Crystal record: RuCuO3 (Pmmm)

RuCuO3 was modelled from RuAgO3 (Pmmm) by replacing Ag by Cu.

Method
Our DFT code relaxed the cell in r2SCAN, with our DFT code's soft PAW datasets, plane waves to 500 eV, Gaussian smearing of 0.1 eV. A copy was also relaxed with the hybrid HSE06 (our DFT code) and PBEsol (our DFT code).

Computing times, on virtual CPUs of a shared AMD EPYC server
Method | k-points | One run
r2SCAN (our DFT code) | 12×10×7 | 43 s on 1 CPU
r2SCAN (VASP) | 12×10×7 | not given
PBEsol (our DFT code) | 12×10×7 | 38 s on 1 CPU
r2SCAN+rVV10 (our DFT code) | 12×10×7 | 86 s on 1 CPU
HSE06 (our DFT code) | 10×8×6 | 2.1 min on 2 CPUs
RPA@r2SCAN (VASP) | n/a | not given
One run is the wall time to compute the 5-atom cell from scratch, at fixed geometry with those k-points, plus any analysis of its bands, orbitals and charges, which differs between methods. The RPA's time for a cell covers about twenty starts of its program, on the primitive cell and several k-meshes, which count as one run.

A machine-learned potential finds that this structure, once disturbed, distorts and gains at least 76 meV per atom. HSE06 tends to make a metal's bands too wide and its moments too large, so a GGA is often nearer to measurement. The density of states is a broadened average over interpolated bands, and can be 20% or more from the value at the Fermi level itself.

Structure
data_RuCuO3
_symmetry_space_group_name_H-M 'Pmmm'
_symmetry_Int_Tables_number 47
_cell_length_a 3.084
_cell_length_b 3.547
_cell_length_c 5.09
_cell_angle_alpha 90
_cell_angle_beta 90
_cell_angle_gamma 90
loop_
_atom_site_label
_atom_site_fract_x
_atom_site_fract_y
_atom_site_fract_z
O1 0.5 0 0.5
O2 0 0.5 0.237
Ru1 0.5 0.5 0.5
Cu1 0 0 0

Stability
At 0 K, PBEsol finds it unstable against strain. The RPA's numerical error is about 5 meV per atom in a crystal with a clear gap and 15 in one without, or at times three times that, so it doesn't resolve smaller differences. In RPA@r2SCAN (VASP), at the r2SCAN geometry, this crystal's formation energy from the elements is −0.686 eV/atom.

Properties
Property | r2SCAN | HSE06 | PBEsol
Formation energy (eV/atom) | −0.776 | −0.560 | −0.699
Volume per atom (Å³) | 11.14 | 11.12 | 11.00
Density of states at E_F (states/eV per atom) | 0.53 | 0.17 | 0.60
Highest phonon at Γ (cm⁻¹) | n/a | n/a | 948

It has no band gap in r2SCAN, and the states at the Fermi level are mainly O p, Ru d and Cu d. It has none in HSE06 either. PBEsol+DMFT in the program w2dynamics has no result, as it moved more charge than its fixed density allows.